Trigonal Bi2SeS from first principles

Bi2SeS was derived from Sc2SeS (R3m) by replacing Sc by Y, then replacing Y by Bi.

We optimised the atoms and lattice with plane-wave PBEsol in our DFT code, keeping the symmetry. For comparison we relaxed it with the hybrid HSE06 (our DFT code) and the machine-learned potential MACE-MPA-0.

Computing times, on virtual CPUs of a shared Intel Xeon server
Method | k-points | One run
PBEsol (our DFT code) | 13×13×13 | 2.8 min on 1 CPU
r2SCAN (our DFT code) | 13×13×13 | 2.6 min on 1 CPU
HSE06 (our DFT code) | 12×12×12 | 1.9 min on 16 CPUs
RPA@r2SCAN (VASP) | n/a | not given
MACE-MPA-0 | n/a | under 1 s on 1 CPU
One run is the wall time to compute the 4-atom cell from scratch, at fixed geometry with those k-points, plus any analysis of its bands, orbitals and charges, which differs between methods. The RPA's time for a cell covers about twenty starts of its program, on the primitive cell and several k-meshes, which count as one run.

A machine-learned potential finds that this structure, once disturbed, distorts and gains at least 105 meV per atom. The formation energy's elemental references include the S8 molecule. HSE06 tends to make a metal's bands too wide and its moments too large, so a GGA is often nearer to measurement. The density of states is a broadened average over interpolated bands, and can be 20% or more from the value at the Fermi level itself.

data_Bi2SeS
_symmetry_space_group_name_H-M 'R3m'
_symmetry_Int_Tables_number 160
_cell_length_a 3.792
_cell_length_b 3.792
_cell_length_c 24.357
_cell_angle_alpha 90
_cell_angle_beta 90
_cell_angle_gamma 120
loop_
_atom_site_label
_atom_site_fract_x
_atom_site_fract_y
_atom_site_fract_z
S1 0 0 0.404
Bi1 0 0 0.9936
Bi2 0 0 0.8208
Se1 0 0 0.5769

At 0 K, PBEsol finds no imaginary vibration at the zone centre, though r2SCAN in our DFT code finds it unstable, with imaginary vibration at the zone centre (down to 48i cm⁻¹). The RPA's numerical error is about 5 meV per atom in a crystal with a clear gap and 15 in one without, or at times three times that, so it doesn't resolve smaller differences. In RPA@r2SCAN (VASP), at the PBEsol geometry and so with some strain energy, this crystal's formation energy from the elements is −0.182 eV/atom.

Formation energy (eV/atom): PBEsol gives −0.196, HSE06 gives −0.079, MACE-MPA-0 gives −0.153
Volume per atom (Å³): PBEsol gives 25.28, HSE06 gives 25.82, MACE-MPA-0 gives 26.79
Density of states at E_F (states/eV per atom): PBEsol gives 0.39, HSE06 gives 0.32
Highest phonon at Γ (cm⁻¹): PBEsol gives 161, HSE06 gives 156, MACE-MPA-0 gives 126

It has no band gap in PBEsol, and the states at the Fermi level are mainly Bi p. It has none in HSE06 either. GAM in the program VASP disagrees on the volume per atom, giving 29.22 Å³.